Relaxed structures: LiTiIrSi

In LiTiIrSi, every Ti atom was replaced by Zr or Hf. Each began in the structure of LiTiIrSi, and the atoms and the lattice relaxed within its symmetry.

LiTiIrSi (F-43m), relaxed in HSE06 (VASP):
{"group": "F-43m", "cell": {"a": 5.931}, "sites": [["Ir", "4b", 0, 0, 0.5], ["Li", "4a", 0, 0, 0], ["Si", "4d", 0.25, 0.25, 0.75], ["Ti", "4c", 0.25, 0.25, 0.25]]}

LiTiIrSi (F-43m), relaxed in PBEsol (ABINIT):
{"group": "F-43m", "cell": {"a": 5.933}, "sites": [["Ir", "4b", 0, 0, 0.5], ["Li", "4a", 0, 0, 0], ["Si", "4d", 0.25, 0.25, 0.75], ["Ti", "4c", 0.25, 0.25, 0.25]]}

LiTiIrSi (F-43m), relaxed in LDA (Quantum ESPRESSO):
{"group": "F-43m", "cell": {"a": 5.881}, "sites": [["Ir", "4b", 0, 0, 0.5], ["Li", "4a", 0, 0, 0], ["Si", "4d", 0.25, 0.25, 0.75], ["Ti", "4c", 0.25, 0.25, 0.25]]}

LiTiIrSi (F-43m), relaxed in TPSS (VASP):
{"group": "F-43m", "cell": {"a": 5.958}, "sites": [["Ir", "4b", 0, 0, 0.5], ["Li", "4a", 0, 0, 0], ["Si", "4d", 0.25, 0.25, 0.75], ["Ti", "4c", 0.25, 0.25, 0.25]]}

LiTiIrSi (F-43m), relaxed in SCAN+rVV10 (VASP):
{"group": "F-43m", "cell": {"a": 5.917}, "sites": [["Ir", "4b", 0, 0, 0.5], ["Li", "4a", 0, 0, 0], ["Si", "4d", 0.25, 0.25, 0.75], ["Ti", "4c", 0.25, 0.25, 0.25]]}

LiZrIrSi (F-43m), relaxed in HSE06 (VASP):
{"group": "F-43m", "cell": {"a": 6.16}, "sites": [["Ir", "4b", 0, 0, 0.5], ["Li", "4a", 0, 0, 0], ["Si", "4d", 0.25, 0.25, 0.75], ["Zr", "4c", 0.25, 0.25, 0.25]]}

LiZrIrSi (F-43m), relaxed in LDA (Quantum ESPRESSO):
{"group": "F-43m", "cell": {"a": 6.107}, "sites": [["Ir", "4b", 0, 0, 0.5], ["Li", "4a", 0, 0, 0], ["Si", "4d", 0.25, 0.25, 0.75], ["Zr", "4c", 0.25, 0.25, 0.25]]}

LiZrIrSi (F-43m), relaxed in TPSS (VASP):
{"group": "F-43m", "cell": {"a": 6.185}, "sites": [["Ir", "4b", 0, 0, 0.5], ["Li", "4a", 0, 0, 0], ["Si", "4d", 0.25, 0.25, 0.75], ["Zr", "4c", 0.25, 0.25, 0.25]]}

LiZrIrSi (F-43m), relaxed in SCAN+rVV10 (VASP):
{"group": "F-43m", "cell": {"a": 6.142}, "sites": [["Ir", "4b", 0, 0, 0.5], ["Li", "4a", 0, 0, 0], ["Si", "4d", 0.25, 0.25, 0.75], ["Zr", "4c", 0.25, 0.25, 0.25]]}

LiHfIrSi (F-43m), relaxed in HSE06 (VASP):
{"group": "F-43m", "cell": {"a": 6.124}, "sites": [["Hf", "4c", 0.25, 0.25, 0.25], ["Ir", "4b", 0, 0, 0.5], ["Li", "4a", 0, 0, 0], ["Si", "4d", 0.25, 0.25, 0.75]]}

LiHfIrSi (F-43m), relaxed in PBEsol (ABINIT):
{"group": "F-43m", "cell": {"a": 6.122}, "sites": [["Hf", "4c", 0.25, 0.25, 0.25], ["Ir", "4b", 0, 0, 0.5], ["Li", "4a", 0, 0, 0], ["Si", "4d", 0.25, 0.25, 0.75]]}

LiHfIrSi (F-43m), relaxed in LDA (Quantum ESPRESSO):
{"group": "F-43m", "cell": {"a": 6.06}, "sites": [["Hf", "4c", 0.25, 0.25, 0.25], ["Ir", "4b", 0, 0, 0.5], ["Li", "4a", 0, 0, 0], ["Si", "4d", 0.25, 0.25, 0.75]]}

LiHfIrSi (F-43m), relaxed in TPSS (VASP):
{"group": "F-43m", "cell": {"a": 6.148}, "sites": [["Hf", "4c", 0.25, 0.25, 0.25], ["Ir", "4b", 0, 0, 0.5], ["Li", "4a", 0, 0, 0], ["Si", "4d", 0.25, 0.25, 0.75]]}

LiHfIrSi (F-43m), relaxed in SCAN+rVV10 (VASP):
{"group": "F-43m", "cell": {"a": 6.09}, "sites": [["Hf", "4c", 0.25, 0.25, 0.25], ["Ir", "4b", 0, 0, 0.5], ["Li", "4a", 0, 0, 0], ["Si", "4d", 0.25, 0.25, 0.75]]}

LiZrIrSi (F-43m), held on the lattice of LiTiIrSi, relaxed in HSE06 (VASP):
{"group": "F-43m", "cell": {"a": 5.931}, "sites": [["Ir", "4b", 0, 0, 0.5], ["Li", "4a", 0, 0, 0], ["Si", "4d", 0.25, 0.25, 0.75], ["Zr", "4c", 0.25, 0.25, 0.25]]}

LiZrIrSi (F-43m), held on the lattice of LiTiIrSi, relaxed in PBEsol (ABINIT):
{"group": "F-43m", "cell": {"a": 5.933}, "sites": [["Ir", "4b", 0, 0, 0.5], ["Li", "4a", 0, 0, 0], ["Si", "4d", 0.25, 0.25, 0.75], ["Zr", "4c", 0.25, 0.25, 0.25]]}

LiZrIrSi (F-43m), held on the lattice of LiTiIrSi, relaxed in r2SCAN (VASP):
{"group": "F-43m", "cell": {"a": 5.959}, "sites": [["Ir", "4b", 0, 0, 0.5], ["Li", "4a", 0, 0, 0], ["Si", "4d", 0.25, 0.25, 0.75], ["Zr", "4c", 0.25, 0.25, 0.25]]}

LiZrIrSi (F-43m), held on the lattice of LiTiIrSi, relaxed in LDA (Quantum ESPRESSO):
{"group": "F-43m", "cell": {"a": 5.881}, "sites": [["Ir", "4b", 0, 0, 0.5], ["Li", "4a", 0, 0, 0], ["Si", "4d", 0.25, 0.25, 0.75], ["Zr", "4c", 0.25, 0.25, 0.25]]}

LiZrIrSi (F-43m), held on the lattice of LiTiIrSi, relaxed in TPSS (VASP):
{"group": "F-43m", "cell": {"a": 5.958}, "sites": [["Ir", "4b", 0, 0, 0.5], ["Li", "4a", 0, 0, 0], ["Si", "4d", 0.25, 0.25, 0.75], ["Zr", "4c", 0.25, 0.25, 0.25]]}

LiZrIrSi (F-43m), held on the lattice of LiTiIrSi, relaxed in SCAN+rVV10 (VASP):
{"group": "F-43m", "cell": {"a": 5.917}, "sites": [["Ir", "4b", 0, 0, 0.5], ["Li", "4a", 0, 0, 0], ["Si", "4d", 0.25, 0.25, 0.75], ["Zr", "4c", 0.25, 0.25, 0.25]]}
